Relaxed structures: TiTaCoAl3

Films of TiTaCoAl3 with (010) faces were cut to different thicknesses. Each has the bulk's composition, and bare surfaces. Indices refer to the conventional cell of the ordered crystal (Amm2). The in-plane lattice was held at the bulk's, and all atoms relaxed.

The (010) surface of TiTaCoAl3 (Amm2), 3.8 Å film, spin-polarized, relaxed in PBEsol (VASP):
12
Lattice="3.9594 0 0 0 11.7748 0 0 0 14.8791" pbc="T T F"
Al 1.98 5.999 6.092
Ti 0 3.869 6.308
Al 1.98 1.509 6.576
Ta 0 8.059 6.568
Al 1.98 10.163 6.645
Co 0 11.614 7.209
Co 0 5.727 7.67
Al 1.98 4.276 8.234
Ta 0 2.171 8.311
Al 1.98 7.396 8.303
Ti 0 9.756 8.571
Al 1.98 0.111 8.787

The (010) surface of TiTaCoAl3 (Amm2), 5.6 Å film, spin-polarized, relaxed in PBEsol (VASP):
18
Lattice="3.9594 0 0 0 11.7748 0 0 0 16.7583" pbc="T T F"
Al 1.98 9.958 6.315
Al 1.98 1.635 6.391
Ta 0 7.901 6.381
Ti 0 3.939 6.635
Al 1.98 5.934 6.718
Co 0 11.648 6.757
Ta 0 1.797 8.379
Al 1.98 3.757 8.379
Co 0 6.583 8.379
Al 1.98 8.026 8.379
Ti 0 9.796 8.379
Al 1.98 11.647 8.379
Al 1.98 5.934 10.04
Co 0 11.648 10.002
Ti 0 3.939 10.123
Al 1.98 1.635 10.367
Ta 0 7.901 10.377
Al 1.98 9.958 10.443

The (010) surface of TiTaCoAl3 (Amm2), 7.5 Å film, spin-polarized, relaxed in PBEsol (VASP):
24
Lattice="3.9594 0 0 0 11.7748 0 0 0 18.6374" pbc="T T F"
Al 1.98 1.417 6.448
Ti 0 3.931 6.537
Al 1.98 5.976 6.525
Al 1.98 10.131 6.461
Ta 0 8.054 6.563
Co 0 11.624 6.896
Co 0 5.985 8.072
Al 1.98 3.853 8.213
Al 1.98 7.959 8.334
Ta 0 1.818 8.379
Ti 0 9.942 8.545
Al 1.98 11.733 8.71
Al 1.98 5.845 9.927
Ti 0 4.054 10.093
Al 1.98 2.072 10.304
Ta 0 7.705 10.259
Al 1.98 9.741 10.424
Co 0 0.098 10.565
Co 0 5.736 11.741
Al 1.98 0.089 12.112
Ta 0 2.167 12.075
Ti 0 9.819 12.1
Al 1.98 4.244 12.177
Al 1.98 7.304 12.189
